Relaxed structures from a DFT study of interstitial Ta in Nb2O5 (C2/c)

They can include metastable forms and reference structures, such as a clean host or a free molecule. Learned potentials proposed many of the starting structures, and made any amorphous part.

A periodic cell (Nb48O120Ta, charge +1), relaxed in r2SCAN:
169
Lattice="-12.7944 0 -0.0595 -3.5454 7.3394 -10.813 -3.5454 -7.3394 -10.813" pbc="T T T"
O -17.471 -0.339 -21
O -7.445 0.475 -20.28
O -10.203 -0.324 -19.626
O -12.778 0.303 -19.144
O -15.604 -0.271 -18.718
O -18.141 0.386 -18.284
O -11.729 -2.031 -18.232
Nb -9.926 -1.162 -17.554
Nb -6.371 -1.156 -17.587
O -8.145 -0.427 -17.581
Nb -16.345 1.287 -17.598
Nb -12.772 1.284 -17.596
O -14.554 2.009 -17.606
O -17.374 2.823 -16.961
O -17.378 -2.041 -16.941
O -10.962 0.377 -16.928
O -7.083 -2.717 -16.435
O -13.486 -0.272 -16.445
O -7.104 2.169 -16.417
O -16.339 0.315 -16.052
O -9.918 -2.153 -16.024
O -9.948 2.738 -16.04
O -12.464 2.093 -15.551
O -12.429 -2.789 -15.517
O -6.071 -0.352 -15.529
O -8.844 -4.439 -14.88
Nb -10.618 -3.724 -14.882
Nb -7.058 -3.698 -14.899
O -15.275 -1.984 -14.916
Nb -17.052 -1.23 -14.909
Nb -13.5 -1.249 -14.903
O -8.883 0.459 -14.88
Nb -10.665 1.19 -14.881
Nb -7.097 1.184 -14.88
O -15.277 2.894 -14.907
Nb -17.07 3.621 -14.896
Nb -13.507 3.636 -14.916
O -5.276 -2.794 -14.218
O -11.68 -0.358 -14.238
O -5.296 2.078 -14.205
O -11.681 4.529 -14.228
O -14.199 -4.604 -13.769
O -14.201 5.178 -13.756
O -7.806 -2.152 -13.735
O -14.208 0.281 -13.745
O -7.808 2.733 -13.719
O -17.046 -5.161 -13.38
O -17.051 -0.276 -13.361
O -17.06 4.608 -13.368
O -10.626 -2.744 -13.329
O -10.668 2.153 -13.324
O -13.173 -2.076 -12.866
O -13.183 2.805 -12.854
O -6.758 -4.495 -12.847
O -6.784 0.369 -12.831
O -6.79 5.258 -12.821
Nb -11.396 3.745 -12.254
Nb -11.36 -6.037 -12.221
Nb -7.784 -6.026 -12.215
O -9.57 -5.311 -12.221
Nb -14.192 -3.63 -12.229
Nb -4.955 -3.593 -12.182
O -15.97 -2.87 -12.23
Nb -11.352 -1.219 -12.227
Nb -7.805 -1.184 -12.197
O -9.591 -0.451 -12.203
Nb -14.233 1.274 -12.214
Nb -4.999 1.273 -12.154
O -15.996 2.002 -12.221
Nb -7.82 3.692 -12.17
O -9.611 4.432 -12.211
Nb -14.205 6.183 -12.227
Nb -4.988 6.17 -12.16
O -12.393 -4.499 -11.557
O -12.374 0.381 -11.557
O -12.385 5.271 -11.556
O -6.004 -2.07 -11.527
O -5.999 2.824 -11.509
O -14.927 -5.154 -11.069
O -14.92 4.609 -11.082
O -8.479 7.104 -11.055
O -8.524 -2.713 -11.025
O -14.9 -0.282 -11.04
O -8.51 2.177 -11.014
O -11.326 -6.976 -10.667
O -11.378 -2.143 -10.654
O -4.949 -4.572 -10.634
O -4.977 0.289 -10.625
O -11.329 2.83 -10.563
O -4.974 5.19 -10.618
O -7.482 -5.23 -10.151
O -13.899 -2.817 -10.165
O -13.875 2.072 -10.178
O -7.508 -0.343 -10.142
O -7.489 4.562 -10.135
Nb -12.135 0.991 -9.596
Nb -14.924 3.629 -9.551
O -10.201 5.397 -9.624
Nb -14.915 -6.125 -9.524
Nb -5.654 -6.09 -9.488
O -10.3 -4.428 -9.502
Nb -12.087 -3.71 -9.5
Nb -8.514 -3.703 -9.493
O -3.945 -2.017 -9.498
Nb -14.972 -1.315 -9.527
Nb -5.729 -1.249 -9.479
O -10.292 0.474 -9.537
Ta -8.499 1.197 -9.463
O -3.916 2.909 -9.462
Nb -5.694 3.651 -9.461
Nb -12.106 6.228 -9.515
Nb -8.39 6.187 -9.498
O -13.103 -5.255 -8.854
O -13.091 4.481 -8.868
O -6.725 -2.795 -8.817
O -13.113 -0.437 -8.845
O -6.728 2.09 -8.823
Nb -11.03 3.791 -8.716
O -9.227 2.74 -8.375
O -2.839 -4.592 -8.301
O -9.242 -2.161 -8.329
O -2.84 0.243 -8.305
O -2.778 5.18 -8.307
O -12.09 -2.747 -7.952
O -12.067 2.097 -8.028
O -5.671 -5.142 -7.934
O -5.693 -0.28 -7.94
O -5.684 4.63 -7.92
O -14.614 -2.086 -7.474
O -8.223 0.385 -7.474
O -14.66 2.776 -7.46
O -8.201 -4.524 -7.443
Nb -6.405 -3.615 -6.763
Nb -2.843 -3.626 -6.752
O -4.621 -2.887 -6.764
Nb -12.807 -1.216 -6.772
Nb -9.237 -1.177 -6.796
O -11.025 -0.468 -6.803
Nb -6.406 1.268 -6.777
O -4.622 1.975 -6.776
Nb -12.974 3.689 -6.778
Nb -2.859 1.196 -6.749
Nb -9.163 3.795 -6.678
O -11.069 4.401 -6.707
O -13.832 0.332 -6.152
O -7.429 -2.073 -6.127
O -7.375 2.822 -6.109
O -9.929 2.162 -5.652
O -9.952 -2.725 -5.638
O -3.567 -0.299 -5.589
O -12.786 2.67 -5.261
O -12.783 -2.176 -5.234
O -6.398 0.281 -5.241
O -8.917 -0.36 -4.756
O -2.522 -2.81 -4.707
O -2.522 2.083 -4.721
O -5.335 -1.99 -4.062
Nb -7.112 -1.245 -4.083
O -11.717 0.436 -4.092
Nb -13.501 1.181 -4.096
Nb -9.948 1.186 -4.114
Nb -3.545 -1.277 -4.034
O -1.745 -0.365 -3.393
O -8.127 2.096 -3.447
O -4.254 0.3 -2.918
O -7.105 -0.267 -2.547
O -9.624 0.376 -2.058
O -12.446 -0.447 -1.42
O -2.437 0.395 -0.709

A periodic cell (Nb48O120Ta, charge +5), relaxed in r2SCAN:
169
Lattice="-12.7944 0 -0.0595 -3.5454 7.3394 -10.813 -3.5454 -7.3394 -10.813" pbc="T T T"
O -17.46 -0.372 -20.954
O -7.482 0.427 -20.256
O -10.274 -0.386 -19.639
O -12.801 0.278 -19.165
O -15.627 -0.279 -18.688
O -11.753 -2.096 -18.266
O -18.171 0.36 -18.258
Nb -12.848 1.288 -17.651
Nb -9.934 -1.273 -17.643
O -8.183 -0.456 -17.579
Nb -16.39 1.272 -17.56
O -14.604 2.022 -17.616
Nb -6.411 -1.183 -17.541
O -10.97 0.354 -16.969
O -17.376 -2.067 -16.938
O -17.4 2.823 -16.939
O -13.502 -0.274 -16.476
O -7.091 -2.737 -16.412
O -7.115 2.182 -16.386
O -9.95 -2.176 -16.065
O -16.367 0.302 -16.021
O -9.954 2.728 -16.026
O -12.461 -2.814 -15.563
O -12.489 2.068 -15.566
O -6.092 -0.361 -15.513
Nb -10.69 1.031 -15.131
Nb -13.51 -1.272 -14.959
O -8.868 -4.463 -14.915
Nb -10.643 -3.78 -14.947
Nb -7.06 -3.749 -14.893
O -15.291 -1.989 -14.928
Nb -17.073 -1.268 -14.897
O -8.912 0.463 -14.852
Nb -7.085 1.198 -14.861
O -15.311 2.875 -14.899
Nb -17.109 3.645 -14.89
Nb -13.551 3.556 -14.881
O -11.666 -0.404 -14.281
O -11.659 4.509 -14.262
O -5.298 -2.819 -14.202
O -5.314 2.08 -14.181
O -14.218 -4.633 -13.755
O -7.808 -2.183 -13.726
O -14.152 0.263 -13.734
O -14.174 5.152 -13.704
O -7.826 2.694 -13.642
O -17.034 -5.192 -13.376
O -10.564 -2.795 -13.36
O -10.603 2.116 -13.375
O -17.073 4.614 -13.351
O -17.063 -0.297 -13.343
O -13.226 -2.131 -12.858
O -13.14 2.814 -12.876
O -6.797 5.278 -12.852
O -6.785 -4.536 -12.833
O -6.801 0.336 -12.797
Nb -11.464 3.991 -12.359
Nb -11.501 -1.502 -12.255
Nb -11.384 -6.09 -12.169
Nb -7.824 -6.083 -12.189
O -9.603 -5.362 -12.195
Nb -14.278 -3.758 -12.164
Nb -4.967 -3.694 -12.172
O -15.998 -2.904 -12.207
Nb -7.7 -1.293 -12.167
O -9.623 -0.486 -12.202
Nb -4.98 1.221 -12.154
Nb -14.203 1.257 -12.21
O -15.959 1.955 -12.224
Nb -7.729 3.777 -12.168
O -9.605 4.364 -12.162
Nb -14.252 6.209 -12.215
Nb -4.984 6.206 -12.182
Nb -10.163 1.317 -11.725
O -12.086 0.371 -11.615
O -12.403 -4.542 -11.534
O -6 -2.096 -11.496
O -6.02 2.795 -11.501
O -12.398 5.342 -11.496
O -14.954 -5.228 -11.039
O -8.564 -2.722 -11.011
O -14.728 -0.283 -11.043
O -8.537 2.033 -11.02
O -14.894 4.627 -11.049
O -8.524 7.032 -11.042
O -11.311 2.692 -10.841
O -11.381 -7.033 -10.609
O -4.973 -4.63 -10.616
O -11.378 -2.21 -10.608
O -4.975 0.273 -10.606
O -4.985 5.183 -10.64
O -13.804 2.091 -10.174
O -7.506 -5.258 -10.138
O -13.894 -2.848 -10.144
O -7.503 -0.355 -10.085
O -7.514 4.482 -10.142
O -10.241 0.617 -9.67
Nb -14.959 -6.206 -9.458
O -10.305 -4.456 -9.465
Nb -8.531 -3.727 -9.477
O -3.894 -1.978 -9.485
Nb -14.905 -1.312 -9.51
O -3.871 2.899 -9.485
Nb -14.891 3.687 -9.494
Nb -5.628 3.653 -9.531
O -10.322 5.35 -9.489
Nb -8.537 6.064 -9.498
Nb -5.725 -6.161 -9.447
Nb -12.111 -3.778 -9.447
Nb -5.694 -1.275 -9.429
Nb -12.182 1.207 -9.407
Nb -12.086 6.128 -9.426
Ta -8.371 1.115 -9.174
O -13.136 -5.291 -8.819
O -6.713 -2.807 -8.813
O -13.056 -0.37 -8.823
O -6.688 2.073 -8.805
O -13.088 4.536 -8.831
O -2.856 -4.618 -8.284
O -9.235 -2.164 -8.313
O -2.79 0.291 -8.34
O -9.223 2.739 -8.35
O -2.832 5.169 -8.286
O -5.708 -5.184 -7.912
O -12.093 -2.765 -7.926
O -5.688 -0.267 -7.897
O -12.02 2.179 -7.917
O -5.651 4.574 -7.941
O -14.601 -2.072 -7.488
O -14.549 2.804 -7.484
O -8.223 -4.531 -7.433
O -8.226 0.356 -7.407
Nb -6.405 -3.637 -6.755
Nb -2.846 -3.62 -6.76
O -4.63 -2.895 -6.769
Nb -12.778 -1.23 -6.775
O -11.009 -0.454 -6.818
Nb -2.75 1.24 -6.789
O -4.545 2.031 -6.753
Nb -9.25 3.718 -6.791
Nb -12.808 3.756 -6.762
O -11.007 4.46 -6.79
Nb -9.274 -1.288 -6.721
Nb -6.275 1.303 -6.742
O -13.807 0.347 -6.152
O -7.422 -2.079 -6.105
O -7.397 2.798 -6.137
O -3.559 -0.279 -5.653
O -9.989 -2.757 -5.61
O -9.926 2.162 -5.649
O -12.784 2.728 -5.257
O -12.777 -2.171 -5.221
O -6.342 0.32 -5.193
O -2.525 -2.793 -4.708
O -8.909 -0.371 -4.741
O -2.497 2.069 -4.723
O -5.326 -1.993 -4.069
Nb -7.074 -1.197 -4.118
Nb -3.554 -1.225 -4.102
O -11.713 0.432 -4.105
Nb -13.486 1.17 -4.115
Nb -9.935 1.179 -4.113
O -1.741 -0.366 -3.397
O -8.131 2.07 -3.433
O -4.265 0.291 -2.927
O -7.132 -0.331 -2.511
O -9.639 0.364 -2.041
O -12.468 -0.396 -1.417
O -2.468 0.364 -0.703

A periodic cell (Nb20O50Ta, charge +5), relaxed in HSE06:
71
Lattice="6.3972 -7.3394 0.0298 -7.8231 -2.4465 5.3619 -4.9713 -7.3394 -5.4214" pbc="T T T"
Nb -0.738 -13.639 -4.21
O -5.334 -6.79 -4.058
Nb -3.551 -11.14 -4.012
Nb -3.519 -6.157 -4.031
O -1.697 -15.054 -3.406
O -1.693 -10.168 -3.368
O 2.197 -11.993 -2.752
O -4.189 -9.543 -2.783
O -7.041 -10.083 -2.573
O -0.655 -12.599 -2.485
O -0.763 -7.672 -2.482
O -3.175 -11.87 -2.025
O 3.182 -9.451 -2.001
O -3.25 -7.018 -1.977
Nb -1.493 -10.7 -1.491
Nb -7.964 -8.797 -1.447
O -6.087 -7.799 -1.355
O 0.32 -5.453 -1.355
Nb -4.191 -13.411 -1.336
O -5.95 -12.757 -1.295
Nb 2.235 -10.925 -1.322
O 0.344 -10.394 -1.318
Nb -4.228 -8.557 -1.327
Nb -1.477 -6.145 -1.284
Nb 2.048 -6.149 -1.268
Nb -6.625 -5.979 -0.834
O -2.145 -14.311 -0.719
O -8.822 -11.896 -0.674
O -2.439 -9.363 -0.621
O 3.976 -6.997 -0.621
O -2.494 -4.571 -0.638
O -5.003 -5.305 -0.17
O -4.763 -14.928 -0.103
O -4.928 -10.027 -0.126
O 1.439 -7.647 -0.117
O 1.454 -2.752 -0.065
O -1.381 -11.987 -0.011
O -1.474 -2.191 0.135
O -7.821 -14.387 0.199
O -7.826 -9.511 0.172
O -1.464 -7.049 0.231
O -3.846 -12.562 0.714
O -10.331 -10.129 0.703
O 2.45 -5.271 0.73
O -3.979 -2.823 0.708
O -3.958 -7.673 0.764
O -6.711 -6.658 1.167
O -6.726 -11.667 1.349
Nb -8.509 -10.998 1.333
Nb -2.133 -3.695 1.295
Nb -4.953 -11 1.373
O -0.38 -9.229 1.393
Nb 1.392 -8.634 1.384
Nb -8.67 -6.161 1.42
O -0.365 -4.385 1.351
Nb -2.166 -8.557 1.46
Ta -4.815 -6.213 1.673
O -9.537 -7.691 2.046
O -3.16 -5.22 2.048
O -3.146 -10.119 2.066
O -5.649 -9.522 2.574
O 0.811 -7.092 2.633
O -5.671 -4.612 2.596
O -2.18 -7.571 2.94
O -8.498 -5.168 2.869
O -4.705 -7.008 3.436
O -4.676 -2.136 3.41
Nb -2.806 -10.981 4.033
O -1.058 -10.308 4.128
Nb -2.765 -6.054 4.168
Nb -5.716 -3.746 4.153

A periodic cell (Nb20O50Ta, charge +3), relaxed in HSE06:
71
Lattice="6.3972 -7.3394 0.0298 -7.8231 -2.4465 5.3619 -4.9713 -7.3394 -5.4214" pbc="T T T"
Nb -0.689 -13.488 -4.057
Nb -3.49 -11.103 -4.09
O -5.31 -6.866 -4.109
Nb -3.553 -6.222 -4.057
O -1.695 -15.074 -3.412
O -1.671 -10.186 -3.385
O -4.186 -9.588 -2.902
O 2.222 -12.041 -2.817
O -7.098 -10.14 -2.598
O -0.666 -7.659 -2.562
O -0.699 -12.571 -2.54
O -3.174 -11.968 -2.012
O 3.233 -9.527 -2.002
O -3.173 -7.064 -2.033
Nb -4.236 -13.47 -1.383
O -6.006 -12.831 -1.389
Nb -1.419 -11.004 -1.413
O 0.382 -10.393 -1.385
Nb -7.724 -8.656 -1.414
Nb -4.177 -8.61 -1.43
O -5.971 -7.959 -1.4
Nb -1.386 -6.116 -1.387
Nb 2.194 -6.118 -1.353
O 0.406 -5.496 -1.396
Nb 2.156 -11.081 -1.317
Nb 4.815 -8.614 -1.239
O -2.379 -9.485 -0.753
O -2.354 -14.371 -0.705
O -8.759 -11.942 -0.71
O -2.38 -4.615 -0.7
O 3.973 -7.05 -0.633
O -4.844 -10.112 -0.167
O -4.887 -5.21 -0.169
O -4.861 -14.996 -0.135
O 1.498 -7.662 -0.143
O 1.506 -2.788 -0.142
O -7.809 -14.453 0.116
O -7.792 -9.563 0.109
O -1.342 -7.086 0.145
O -1.28 -11.906 0.232
O -1.432 -2.247 0.184
O -3.857 -12.636 0.641
O -10.283 -10.167 0.68
O -3.928 -7.75 0.654
O 2.496 -5.296 0.675
O -3.933 -2.829 0.674
Nb -8.569 -6.396 1.133
O -6.66 -11.719 1.308
Nb -8.473 -11.102 1.333
Nb -4.884 -11.104 1.302
Nb -2.207 -8.425 1.269
O -6.741 -6.869 1.281
Ta -4.934 -6.212 1.346
O -0.317 -4.42 1.343
Nb -2.105 -3.819 1.339
O -0.36 -9.348 1.352
Nb 1.599 -8.576 1.364
O -2.896 -10.19 1.944
O -9.5 -7.753 1.992
O -3.138 -5.315 1.981
Nb -0.845 -11.065 2.116
O -5.475 -9.583 2.543
O -5.608 -4.743 2.51
O 0.755 -7.156 2.572
O -8.445 -5.179 2.664
O -2.127 -7.643 2.839
O -4.62 -7.048 3.339
O -4.598 -2.145 3.383
O -7.508 -3.106 3.999
Nb -2.837 -6.116 4.058
Nb -5.552 -3.599 4.166

A periodic cell (Nb20O50Ta, charge +1), relaxed in HSE06:
71
Lattice="6.3972 -7.3394 0.0298 -7.8231 -2.4465 5.3619 -4.9713 -7.3394 -5.4214" pbc="T T T"
Nb -0.689 -13.488 -4.073
Nb -3.49 -11.081 -4.074
O -5.302 -6.851 -4.101
Nb -3.533 -6.233 -4.062
O -1.646 -15.057 -3.403
O -1.675 -10.184 -3.376
O 2.231 -12.054 -2.831
O -4.166 -9.588 -2.841
O -7.087 -10.115 -2.614
O -0.67 -7.676 -2.578
O -0.699 -12.564 -2.548
O -3.166 -11.968 -2.001
O 3.168 -9.544 -1.975
O -3.172 -7.074 -2.042
Nb -4.206 -13.483 -1.369
O -5.98 -12.831 -1.383
Nb -1.416 -11.013 -1.404
O 0.375 -10.409 -1.387
Nb -7.737 -8.627 -1.409
Nb -4.178 -8.589 -1.36
O -5.968 -7.952 -1.395
Nb -1.389 -6.147 -1.361
Nb 2.196 -6.116 -1.362
O 0.415 -5.497 -1.391
Nb 2.158 -11.105 -1.317
O -8.767 -11.947 -0.754
O -2.351 -14.375 -0.704
O -2.373 -9.503 -0.719
O 3.983 -7.021 -0.655
O -2.389 -4.628 -0.705
O -4.876 -10.133 -0.167
O -4.897 -5.216 -0.183
O -4.861 -15.013 -0.147
O 1.544 -7.641 -0.148
O 1.511 -2.771 -0.133
O -7.803 -14.435 0.106
O -7.789 -9.57 0.095
O -1.342 -7.094 0.131
O -1.418 -2.285 0.129
O -1.343 -11.879 0.265
O -3.875 -12.652 0.657
O -10.281 -10.18 0.657
O -3.936 -7.732 0.654
O 2.5 -5.27 0.689
O -3.9 -2.832 0.658
Nb -8.545 -6.379 1.206
O -6.698 -11.746 1.314
Nb -8.49 -11.105 1.31
Nb -4.907 -11.122 1.309
O -0.2 -9.306 1.263
Nb 1.613 -8.593 1.344
Nb -2.118 -8.542 1.326
O -6.723 -6.867 1.255
Nb -2.084 -3.773 1.31
Ta -4.909 -6.2 1.359
O -0.297 -4.418 1.351
O -3.085 -10.272 1.995
O -9.498 -7.784 1.965
O -3.12 -5.294 1.977
Nb -1.037 -10.923 2.119
O -5.657 -4.666 2.45
O -5.546 -9.579 2.532
O 0.803 -7.144 2.575
O -8.469 -5.275 2.725
O -2.099 -7.669 2.876
O -4.623 -7.025 3.334
O -4.586 -2.133 3.379
Nb -2.995 -11.047 4.047
Nb -2.81 -6.126 4.025
Nb -5.577 -3.611 4.106
O -7.484 -3.071 4.085

A periodic cell (Nb20O50Ta, charge +4, net moment 1 μB), relaxed in HSE06:
71
Lattice="6.3972 -7.3394 0.0298 -7.8231 -2.4465 5.3619 -4.9713 -7.3394 -5.4214" pbc="T T T"
Nb -0.726 -13.631 -4.167
O -5.322 -6.794 -4.066
Nb -3.529 -11.109 -4.016
Nb -3.511 -6.156 -4.022
O -1.697 -15.061 -3.411
O -1.729 -10.129 -3.368
O -4.217 -9.549 -2.792
O 2.186 -11.997 -2.744
O -7.043 -10.1 -2.573
O -0.724 -12.549 -2.543
O -0.747 -7.645 -2.498
O -3.201 -11.89 -2.017
O 3.185 -9.447 -1.989
O -3.238 -7.017 -1.987
Nb -1.448 -10.812 -1.462
Nb -7.903 -8.78 -1.436
O -6.065 -7.785 -1.395
Nb -4.202 -13.416 -1.337
O -5.963 -12.766 -1.314
Nb 2.237 -10.923 -1.314
O 0.377 -10.372 -1.313
Nb -4.211 -8.568 -1.327
Nb -1.471 -6.147 -1.297
Nb 2.057 -6.146 -1.253
O 0.328 -5.45 -1.342
Nb -6.667 -5.935 -0.805
O -2.141 -14.297 -0.72
O -8.82 -11.907 -0.681
O -2.448 -9.383 -0.639
O 3.971 -6.986 -0.621
O -2.488 -4.574 -0.634
O -5.022 -5.295 -0.153
O -4.771 -14.933 -0.101
O -4.948 -10.035 -0.121
O 1.444 -7.645 -0.102
O 1.463 -2.739 -0.075
O -1.459 -11.958 0.116
O -1.475 -2.181 0.146
O -7.815 -14.403 0.172
O -7.823 -9.529 0.161
O -1.458 -7.061 0.212
O -3.883 -12.576 0.734
O -10.327 -10.122 0.697
O 2.45 -5.262 0.726
O -3.972 -2.826 0.711
O -3.963 -7.679 0.754
O -6.715 -6.668 1.196
Nb -8.529 -11.026 1.346
O -0.354 -4.379 1.344
Nb -2.118 -3.712 1.293
O -6.731 -11.679 1.355
Nb -4.968 -11.003 1.377
O -0.367 -9.242 1.401
Nb -2.161 -8.591 1.42
Nb 1.408 -8.641 1.395
Nb -8.67 -6.129 1.439
Ta -4.824 -6.226 1.655
O -9.541 -7.681 2.045
O -3.162 -5.228 2.035
O -3.146 -10.13 2.066
O -5.648 -9.525 2.588
O 0.806 -7.104 2.637
O -5.66 -4.609 2.598
O -2.189 -7.582 2.895
O -8.51 -5.171 2.907
O -4.704 -7.007 3.431
O -4.646 -2.128 3.411
Nb -2.814 -10.958 4.053
O -1.052 -10.31 4.125
Nb -2.775 -6.071 4.143
Nb -5.693 -3.718 4.138

A periodic cell (Nb20O50Ta, charge +2, net moment 1 μB), relaxed in HSE06:
71
Lattice="6.3972 -7.3394 0.0298 -7.8231 -2.4465 5.3619 -4.9713 -7.3394 -5.4214" pbc="T T T"
Nb -0.687 -13.484 -4.06
Nb -3.489 -11.089 -4.081
O -5.306 -6.858 -4.105
Nb -3.542 -6.229 -4.063
O -1.668 -15.063 -3.405
O -1.674 -10.185 -3.382
O -4.175 -9.589 -2.867
O 2.226 -12.048 -2.826
O -7.095 -10.128 -2.608
O -0.669 -7.667 -2.574
O -0.696 -12.567 -2.54
O -3.168 -11.968 -2.007
O 3.207 -9.542 -1.985
O -3.173 -7.068 -2.043
Nb -4.219 -13.478 -1.377
O -5.993 -12.832 -1.386
Nb -1.418 -11.006 -1.408
O 0.379 -10.398 -1.389
Nb -7.733 -8.639 -1.409
Nb -4.177 -8.596 -1.392
O -5.97 -7.958 -1.399
Nb -1.391 -6.131 -1.374
Nb 2.19 -6.11 -1.359
O 0.411 -5.493 -1.397
Nb 2.153 -11.1 -1.316
O -2.353 -14.373 -0.704
O -8.768 -11.945 -0.737
O -2.374 -9.494 -0.732
O -2.385 -4.616 -0.7
O 3.978 -7.039 -0.638
O -4.854 -10.121 -0.162
O -4.896 -5.214 -0.179
O -4.863 -15.007 -0.145
O 1.526 -7.65 -0.15
O 1.503 -2.777 -0.137
O -7.809 -14.443 0.114
O -7.79 -9.569 0.1
O -1.352 -7.072 0.135
O -1.305 -11.89 0.248
O -1.429 -2.261 0.164
O -3.933 -7.731 0.646
O -3.863 -12.645 0.65
O -10.284 -10.175 0.662
O 2.498 -5.281 0.683
O -3.912 -2.83 0.665
Nb -8.553 -6.386 1.176
O -6.675 -11.729 1.313
Nb -8.48 -11.104 1.319
Nb -4.886 -11.113 1.309
O -0.253 -9.329 1.296
Nb 1.615 -8.585 1.349
Nb -2.161 -8.477 1.3
O -6.732 -6.88 1.258
Ta -4.923 -6.215 1.348
O -0.309 -4.416 1.348
Nb -2.098 -3.806 1.331
O -2.984 -10.264 1.991
O -9.501 -7.766 1.974
O -3.138 -5.304 1.984
Nb -0.931 -10.985 2.111
O -5.505 -9.581 2.541
O -5.657 -4.707 2.466
O 0.783 -7.15 2.573
O -8.435 -5.232 2.696
O -2.118 -7.66 2.866
O -4.626 -7.032 3.336
O -4.594 -2.143 3.38
Nb -2.824 -6.121 4.043
O -7.513 -3.083 4.034
Nb -3.017 -11.057 4.1
Nb -5.573 -3.605 4.13

A periodic cell (Nb20O50Ta, charge +5), relaxed in DD-RSH-CAM:
71
Lattice="6.3972 -7.3394 0.0298 -7.8231 -2.4465 5.3619 -4.9713 -7.3394 -5.4214" pbc="T T T"
Nb -0.736 -13.631 -4.205
O -5.329 -6.752 -4.071
Nb -3.548 -11.133 -4.002
Nb -3.513 -6.148 -4.027
O -1.694 -15.045 -3.408
O -1.689 -10.162 -3.351
O -4.181 -9.55 -2.756
O 2.208 -11.999 -2.738
O -7.061 -10.071 -2.6
O -0.655 -12.619 -2.474
O -0.776 -7.654 -2.51
O -3.174 -11.878 -2.031
O 3.178 -9.466 -2.008
O -3.249 -7.029 -1.985
Nb -1.493 -10.709 -1.494
Nb -7.961 -8.797 -1.457
Nb -4.193 -13.413 -1.329
O -5.953 -12.789 -1.297
Nb 2.233 -10.933 -1.32
O 0.34 -10.421 -1.325
Nb -4.223 -8.559 -1.317
O -6.082 -7.802 -1.348
Nb 2.051 -6.151 -1.254
Nb -1.485 -6.148 -1.295
O 0.32 -5.491 -1.343
Nb -6.621 -5.999 -0.84
O -2.131 -14.323 -0.717
O -8.82 -11.91 -0.667
O -2.436 -9.376 -0.621
O 3.979 -7.007 -0.604
O -2.504 -4.58 -0.633
O -5.018 -5.316 -0.176
O -4.745 -14.915 -0.083
O -4.914 -10.012 -0.1
O 1.455 -7.637 -0.094
O -1.383 -12.011 -0.036
O 1.478 -2.739 -0.036
O -7.838 -9.532 0.142
O -1.494 -2.205 0.113
O -7.839 -14.395 0.173
O -1.482 -7.059 0.203
O -3.843 -12.549 0.709
O -10.329 -10.114 0.696
O 2.453 -5.261 0.73
O -3.986 -2.817 0.699
O -3.952 -7.665 0.763
O -6.717 -6.632 1.16
Nb -8.512 -10.992 1.324
O -0.364 -4.347 1.35
Nb -2.14 -3.692 1.284
O -6.723 -11.626 1.35
Nb -4.95 -10.986 1.386
O -0.377 -9.188 1.402
Nb 1.4 -8.629 1.39
Nb -8.679 -6.149 1.414
Nb -2.17 -8.55 1.453
Ta -4.816 -6.207 1.667
O -3.171 -5.212 2.041
O -3.142 -10.107 2.077
O -9.538 -7.674 2.052
O -5.633 -9.533 2.605
O -5.66 -4.628 2.626
O 0.831 -7.1 2.659
O -2.195 -7.558 2.916
O -8.516 -5.16 2.851
O -4.712 -7.018 3.418
O -4.667 -2.146 3.405
Nb -2.814 -10.986 4.031
O -7.459 -3.014 4.1
Nb -2.771 -6.058 4.158
Nb -5.71 -3.749 4.163

A periodic cell (Nb20O50Ta, charge +3), relaxed in DD-RSH-CAM:
71
Lattice="6.3972 -7.3394 0.0298 -7.8231 -2.4465 5.3619 -4.9713 -7.3394 -5.4214" pbc="T T T"
Nb -0.694 -13.481 -4.065
Nb -3.486 -11.096 -4.083
O -5.308 -6.822 -4.109
Nb -3.547 -6.214 -4.05
O -1.695 -15.064 -3.406
O -1.668 -10.176 -3.38
O -4.169 -9.598 -2.879
O 2.239 -12.05 -2.794
O -0.716 -12.561 -2.563
O -7.112 -10.131 -2.619
O -0.686 -7.651 -2.59
O -3.174 -11.978 -2.011
O 3.238 -9.539 -2.004
O -3.174 -7.074 -2.04
Nb -4.233 -13.476 -1.374
O -6.006 -12.867 -1.388
Nb -1.42 -11.011 -1.416
O 0.384 -10.431 -1.384
Nb -7.728 -8.661 -1.42
Nb -4.169 -8.618 -1.422
O -5.967 -8.002 -1.399
Nb -1.39 -6.125 -1.396
O 0.408 -5.539 -1.396
Nb 2.16 -11.092 -1.305
Nb 2.198 -6.126 -1.342
Nb 4.806 -8.621 -1.245
O -2.378 -9.496 -0.752
O -2.35 -14.375 -0.694
O -8.761 -11.952 -0.715
O -2.377 -4.63 -0.692
O 3.972 -7.064 -0.625
O -4.875 -5.201 -0.15
O -4.844 -14.984 -0.112
O -4.826 -10.104 -0.14
O 1.509 -7.655 -0.118
O 1.521 -2.778 -0.118
O -7.83 -14.462 0.09
O -7.808 -9.572 0.086
O -1.357 -7.101 0.121
O -1.289 -11.895 0.227
O -1.448 -2.255 0.163
O -3.857 -12.626 0.639
O -3.923 -7.737 0.65
O -10.289 -10.156 0.667
O 2.494 -5.286 0.67
O -3.933 -2.817 0.67
Nb -8.573 -6.385 1.131
O -6.663 -11.682 1.306
Nb -8.484 -11.095 1.32
Nb -4.885 -11.099 1.311
Nb -2.21 -8.424 1.26
O -6.745 -6.837 1.274
O -0.318 -4.384 1.344
Nb -2.109 -3.813 1.334
O -0.36 -9.338 1.363
Nb 1.607 -8.572 1.375
Ta -4.934 -6.21 1.352
O -2.884 -10.179 1.949
O -9.495 -7.737 1.999
O -3.143 -5.3 1.988
Nb -0.835 -11.058 2.113
O -5.617 -4.749 2.514
O -5.456 -9.595 2.568
O 0.771 -7.166 2.596
O -8.447 -5.161 2.641
O -2.144 -7.627 2.811
O -4.627 -7.057 3.332
O -4.594 -2.155 3.379
Nb -2.842 -6.121 4.047
O -7.511 -3.139 3.989
Nb -5.552 -3.606 4.16
